Relaxed structures: Pd2AuIn

In Pd2AuIn, every Pd atom was replaced by Co, Cu, Ag or Pt. Each began in the structure of Pd2AuIn, and the atoms and the lattice relaxed within its symmetry.

Pd2AuIn (P4/mmm), relaxed in PBEsol (our DFT code):
{"group": "P4/mmm", "cell": {"a": 4.106, "c": 3.853}, "sites": [["Au", "1a", 0, 0, 0], ["In", "1c", 0.5, 0.5, 0], ["Pd", "2e", 0, 0.5, 0.5]]}

Pd2AuIn (P4/mmm), relaxed in HISS (our DFT code):
{"group": "P4/mmm", "cell": {"a": 4.144, "c": 3.856}, "sites": [["Au", "1a", 0, 0, 0], ["In", "1c", 0.5, 0.5, 0], ["Pd", "2e", 0, 0.5, 0.5]]}

Co2AuIn (P4/mmm), spin-polarized, unstable to distortion according to a learned potential, relaxed in LDA (VASP):
{"group": "P4/mmm", "cell": {"a": 4.006, "c": 3.412}, "sites": [["Au", "1a", 0, 0, 0], ["Co", "2e", 0, 0.5, 0.5], ["In", "1c", 0.5, 0.5, 0]]}

Cu2AuIn (P4/mmm), unstable to distortion according to a learned potential, relaxed in PBEsol (our DFT code):
{"group": "P4/mmm", "cell": {"a": 4.099, "c": 3.581}, "sites": [["Au", "1a", 0, 0, 0], ["Cu", "2e", 0, 0.5, 0.5], ["In", "1c", 0.5, 0.5, 0]]}

Cu2AuIn (P4/mmm), unstable to distortion according to a learned potential, relaxed in LDA (VASP):
{"group": "P4/mmm", "cell": {"a": 4.063, "c": 3.54}, "sites": [["Au", "1a", 0, 0, 0], ["Cu", "2e", 0, 0.5, 0.5], ["In", "1c", 0.5, 0.5, 0]]}

Cu2AuIn (P4/mmm), unstable to distortion according to a learned potential, relaxed in SCAN+rVV10 (VASP):
{"group": "P4/mmm", "cell": {"a": 4.041, "c": 3.66}, "sites": [["Au", "1a", 0, 0, 0], ["Cu", "2e", 0, 0.5, 0.5], ["In", "1c", 0.5, 0.5, 0]]}

Cu2AuIn (P4/mmm), unstable to distortion according to a learned potential, relaxed in HISS (our DFT code):
{"group": "P4/mmm", "cell": {"a": 4.16, "c": 3.592}, "sites": [["Au", "1a", 0, 0, 0], ["Cu", "2e", 0, 0.5, 0.5], ["In", "1c", 0.5, 0.5, 0]]}

Ag2AuIn (P4/mmm), relaxed in PBEsol (our DFT code):
{"group": "P4/mmm", "cell": {"a": 4.069, "c": 4.302}, "sites": [["Ag", "2e", 0, 0.5, 0.5], ["Au", "1a", 0, 0, 0], ["In", "1c", 0.5, 0.5, 0]]}

Ag2AuIn (P4/mmm), relaxed in HISS (our DFT code):
{"group": "P4/mmm", "cell": {"a": 4.124, "c": 4.334}, "sites": [["Ag", "2e", 0, 0.5, 0.5], ["Au", "1a", 0, 0, 0], ["In", "1c", 0.5, 0.5, 0]]}

Pt2AuIn (P4/mmm), relaxed in LDA (VASP):
{"group": "P4/mmm", "cell": {"a": 4.074, "c": 3.896}, "sites": [["Au", "1a", 0, 0, 0], ["In", "1c", 0.5, 0.5, 0], ["Pt", "2e", 0, 0.5, 0.5]]}

Pt2AuIn (P4/mmm), relaxed in SCAN+rVV10 (VASP):
{"group": "P4/mmm", "cell": {"a": 4.066, "c": 3.919}, "sites": [["Au", "1a", 0, 0, 0], ["In", "1c", 0.5, 0.5, 0], ["Pt", "2e", 0, 0.5, 0.5]]}

Pt2AuIn (P4/mmm), relaxed in HSE06 (our DFT code):
{"group": "P4/mmm", "cell": {"a": 4.132, "c": 3.911}, "sites": [["Au", "1a", 0, 0, 0], ["In", "1c", 0.5, 0.5, 0], ["Pt", "2e", 0, 0.5, 0.5]]}

Pt2AuIn (P4/mmm), relaxed in HISS (our DFT code):
{"group": "P4/mmm", "cell": {"a": 4.118, "c": 3.901}, "sites": [["Au", "1a", 0, 0, 0], ["In", "1c", 0.5, 0.5, 0], ["Pt", "2e", 0, 0.5, 0.5]]}

Ag2AuIn (P4/mmm), held on the lattice of Pd2AuIn, relaxed in PBEsol (our DFT code):
{"group": "P4/mmm", "cell": {"a": 4.106, "c": 3.853}, "sites": [["Ag", "2e", 0, 0.5, 0.5], ["Au", "1a", 0, 0, 0], ["In", "1c", 0.5, 0.5, 0]]}

Ag2AuIn (P4/mmm), held on the lattice of Pd2AuIn, relaxed in LDA (VASP):
{"group": "P4/mmm", "cell": {"a": 4.074, "c": 3.822}, "sites": [["Ag", "2e", 0, 0.5, 0.5], ["Au", "1a", 0, 0, 0], ["In", "1c", 0.5, 0.5, 0]]}

Ag2AuIn (P4/mmm), held on the lattice of Pd2AuIn, relaxed in r2SCAN (our DFT code):
{"group": "P4/mmm", "cell": {"a": 4.136, "c": 3.884}, "sites": [["Ag", "2e", 0, 0.5, 0.5], ["Au", "1a", 0, 0, 0], ["In", "1c", 0.5, 0.5, 0]]}

Ag2AuIn (P4/mmm), held on the lattice of Pd2AuIn, relaxed in SCAN+rVV10 (VASP):
{"group": "P4/mmm", "cell": {"a": 4.095, "c": 3.87}, "sites": [["Ag", "2e", 0, 0.5, 0.5], ["Au", "1a", 0, 0, 0], ["In", "1c", 0.5, 0.5, 0]]}

Ag2AuIn (P4/mmm), held on the lattice of Pd2AuIn, relaxed in HSE06 (our DFT code):
{"group": "P4/mmm", "cell": {"a": 4.148, "c": 3.868}, "sites": [["Ag", "2e", 0, 0.5, 0.5], ["Au", "1a", 0, 0, 0], ["In", "1c", 0.5, 0.5, 0]]}

Ag2AuIn (P4/mmm), held on the lattice of Pd2AuIn, relaxed in HISS (our DFT code):
{"group": "P4/mmm", "cell": {"a": 4.144, "c": 3.856}, "sites": [["Ag", "2e", 0, 0.5, 0.5], ["Au", "1a", 0, 0, 0], ["In", "1c", 0.5, 0.5, 0]]}
